Relaxed structures: Cd3Zn4SSe6

In Cd3Zn4SSe6, every Zn atom was replaced by Mg or Hg. Each began in the structure of Cd3Zn4SSe6, and the atoms and the lattice relaxed within its symmetry.

Cd3Mg4SSe6 (Cm), relaxed in PBEsol (VASP):
{"group": "Cm", "cell": {"a": 13.982, "b": 4.223, "c": 12.611, "beta": 95.62}, "sites": [["Cd", "2a", 0.1411, 0, 0.5686], ["Cd", "2a", 0.2222, 0.5, 0.8559], ["Cd", "2a", 0.4976, 0.5, 0.9926], ["Mg", "2a", 0.0709, 0.5, 0.2831], ["Mg", "2a", 0.2855, 0, 0.1476], ["Mg", "2a", 0.3565, 0.5, 0.4316], ["Mg", "2a", 0.4259, 0, 0.7215], ["S", "2a", 0.3961, 0.5, 0.8146], ["Se", "2a", 0.0318, 0, 0.3862], ["Se", "2a", 0.1028, 0.5, 0.6813], ["Se", "2a", 0.1828, 0, 0.9679], ["Se", "2a", 0.2497, 0.5, 0.2533], ["Se", "2a", 0.3253, 0, 0.539], ["Se", "2a", 0.4616, 0, 0.1068]]}

Cd3Hg4SSe6 (Cm), relaxed in PBEsol (VASP):
{"group": "Cm", "cell": {"a": 14.264, "b": 4.305, "c": 12.904, "beta": 95.75}, "sites": [["Cd", "2a", 0.139, 0, 0.573], ["Cd", "2a", 0.221, 0.5, 0.8553], ["Cd", "2a", 0.4994, 0.5, 0.9923], ["Hg", "2a", 0.071, 0.5, 0.2827], ["Hg", "2a", 0.2864, 0, 0.1404], ["Hg", "2a", 0.3561, 0.5, 0.4331], ["Hg", "2a", 0.427, 0, 0.7233], ["S", "2a", 0.3931, 0.5, 0.8224], ["Se", "2a", 0.0348, 0, 0.3927], ["Se", "2a", 0.1059, 0.5, 0.6813], ["Se", "2a", 0.1795, 0, 0.9596], ["Se", "2a", 0.2516, 0.5, 0.2506], ["Se", "2a", 0.3194, 0, 0.5423], ["Se", "2a", 0.4657, 0, 0.1009]]}
